Relaxed structures: CdZn5O6

A uniaxial stress strained CdZn5O6 along [001]. Positive strain is tensile. Indices refer to the conventional cell of the ordered crystal (Cm). The atoms and the rest of the lattice relaxed, so that the only stress is the imposed one.

CdZn5O6 (Cm), relaxed in PBEsol (VASP):
{"group": "Cm", "cell": {"a": 12.089, "b": 3.282, "c": 7.829, "beta": 104.88}, "sites": [["Cd", "2a", 0.2749, 0.5, 0.5562], ["O", "2a", 0.0952, 0.5, 0.0731], ["O", "2a", 0.1407, 0.5, 0.6953], ["O", "2a", 0.2629, 0, 0.3728], ["O", "2a", 0.3178, 0, 0.0114], ["O", "2a", 0.4374, 0.5, 0.7544], ["O", "2a", 0.4881, 0.5, 0.351], ["Zn", "2a", 0.0514, 0, 0.6138], ["Zn", "2a", 0.1089, 0, 0.2167], ["Zn", "2a", 0.2213, 0.5, 0.9513], ["Zn", "2a", 0.394, 0, 0.2694], ["Zn", "2a", 0.4466, 0, 0.8953]]}

CdZn5O6 (Cm), -0.8% uniaxial strain along [001], relaxed in PBEsol (VASP):
{"group": "Cm", "cell": {"a": 12.127, "b": 3.291, "c": 7.766, "beta": 104.73}, "sites": [["Cd", "2a", 0.2756, 0.5, 0.557], ["O", "2a", 0.0953, 0.5, 0.0735], ["O", "2a", 0.1402, 0.5, 0.6944], ["O", "2a", 0.2627, 0, 0.3728], ["O", "2a", 0.3173, 0, 0.0102], ["O", "2a", 0.4378, 0.5, 0.7549], ["O", "2a", 0.4873, 0.5, 0.3499], ["Zn", "2a", 0.0519, 0, 0.614], ["Zn", "2a", 0.1089, 0, 0.217], ["Zn", "2a", 0.2215, 0.5, 0.9517], ["Zn", "2a", 0.394, 0, 0.2696], ["Zn", "2a", 0.447, 0, 0.8957]]}

CdZn5O6 (Cm), +0.8% uniaxial strain along [001], relaxed in PBEsol (VASP):
{"group": "Cm", "cell": {"a": 12.052, "b": 3.274, "c": 7.891, "beta": 105.05}, "sites": [["Cd", "2a", 0.2742, 0.5, 0.5554], ["O", "2a", 0.0952, 0.5, 0.0727], ["O", "2a", 0.1411, 0.5, 0.6961], ["O", "2a", 0.2633, 0, 0.3728], ["O", "2a", 0.3184, 0, 0.0126], ["O", "2a", 0.4371, 0.5, 0.754], ["O", "2a", 0.489, 0.5, 0.3519], ["Zn", "2a", 0.0509, 0, 0.6137], ["Zn", "2a", 0.1088, 0, 0.2162], ["Zn", "2a", 0.2211, 0.5, 0.951], ["Zn", "2a", 0.3941, 0, 0.2693], ["Zn", "2a", 0.4462, 0, 0.8949]]}

CdZn5O6 (Cm), +1.6% uniaxial strain along [001], relaxed in PBEsol (VASP):
{"group": "Cm", "cell": {"a": 12.015, "b": 3.266, "c": 7.954, "beta": 105.24}, "sites": [["Cd", "2a", 0.2734, 0.5, 0.5546], ["O", "2a", 0.0951, 0.5, 0.0723], ["O", "2a", 0.1415, 0.5, 0.6969], ["O", "2a", 0.2636, 0, 0.3728], ["O", "2a", 0.3189, 0, 0.0137], ["O", "2a", 0.4367, 0.5, 0.7536], ["O", "2a", 0.49, 0.5, 0.3528], ["Zn", "2a", 0.0504, 0, 0.6136], ["Zn", "2a", 0.1088, 0, 0.2159], ["Zn", "2a", 0.2208, 0.5, 0.9507], ["Zn", "2a", 0.3943, 0, 0.2693], ["Zn", "2a", 0.4458, 0, 0.8944]]}

CdZn5O6 (Cm), +1.6% uniaxial strain along [001], other dimensions held, relaxed in PBEsol (VASP):
{"group": "Cm", "cell": {"a": 12.102, "b": 3.282, "c": 7.954, "beta": 105.11}, "sites": [["Cd", "2a", 0.2743, 0.5, 0.5552], ["O", "2a", 0.0952, 0.5, 0.0724], ["O", "2a", 0.1415, 0.5, 0.6961], ["O", "2a", 0.2631, 0, 0.3729], ["O", "2a", 0.3186, 0, 0.0131], ["O", "2a", 0.4371, 0.5, 0.7537], ["O", "2a", 0.4892, 0.5, 0.3521], ["Zn", "2a", 0.0509, 0, 0.6138], ["Zn", "2a", 0.1088, 0, 0.2163], ["Zn", "2a", 0.2208, 0.5, 0.9506], ["Zn", "2a", 0.3937, 0, 0.2694], ["Zn", "2a", 0.4462, 0, 0.895]]}
